Crystal record: V2FeCo5N2 (Fmmm)

This crystal was derived from VFe3N (P4/mmm; itself made from Fe4N by substitution) by replacing 83.3% of the Fe by Co in an ordered pattern.

Method
Quantum ESPRESSO relaxed the cell in PBEsol, with GBRV 1.5 ultrasoft PBEsol pseudopotentials, cutoffs of 40 Ry for the orbitals and 320 Ry for the density, and Gaussian smearing of 0.1 eV. A copy was also relaxed with the machine-learned potential MACE-MPA-0.

Computing times, on virtual CPUs of a shared Intel Xeon (Granite Rapids) server
Method | k-points | One run
PBEsol (Quantum ESPRESSO) | 8×8×8 | 5 min on 16 CPUs
MACE-MPA-0 | n/a | under 1 s on 1 CPU
One run is the wall time to compute the 10-atom cell from scratch, at fixed geometry with those k-points, plus any analysis of its bands, orbitals and charges, which differs between methods.

The density of states is a broadened average over interpolated bands, and can be 20% or more from the value at the Fermi level itself. The spins were started parallel, and another order may lie lower.

Structure
data_V2FeCo5N2
_symmetry_space_group_name_H-M 'Fmmm'
_symmetry_Int_Tables_number 69
_cell_length_a 7.269
_cell_length_b 7.317
_cell_length_c 7.635
_cell_angle_alpha 90
_cell_angle_beta 90
_cell_angle_gamma 90
loop_
_atom_site_label
_atom_site_fract_x
_atom_site_fract_y
_atom_site_fract_z
N1 0 0.2506 0
V1 0 0.25 0.25
Co1 0.25 0.25 0
Co2 0 0 0.5
Fe1 0 0 0
Co3 0.25 0 0.25

Properties
Property | PBEsol | MACE-MPA-0
Formation energy (eV/atom) | −0.227 | −0.192
Spin moment per atom (μB) | 0.57 | n/a
Volume per atom (Å³) | 10.15 | 10.38
Bulk modulus (GPa) | n/a | 217
Density of states within 0.4 eV of E_F (states/eV per atom) | 1.15 | n/a

It has no band gap in PBEsol, and the states at the Fermi level are mainly Co d. Local-orbital LDA in the program CP2K has no result, as it didn't converge within the allowed steps. r2SCAN in our DFT code has no result, as it didn't converge within the allowed steps.

Stability
At 0 K, MACE-MPA-0 finds it unstable, with imaginary vibration at the zone centre (down to 87i cm⁻¹). Its PBEsol energy of mixing from VFe3N and VCo3N in the P4/mmm structure is −8 meV/atom.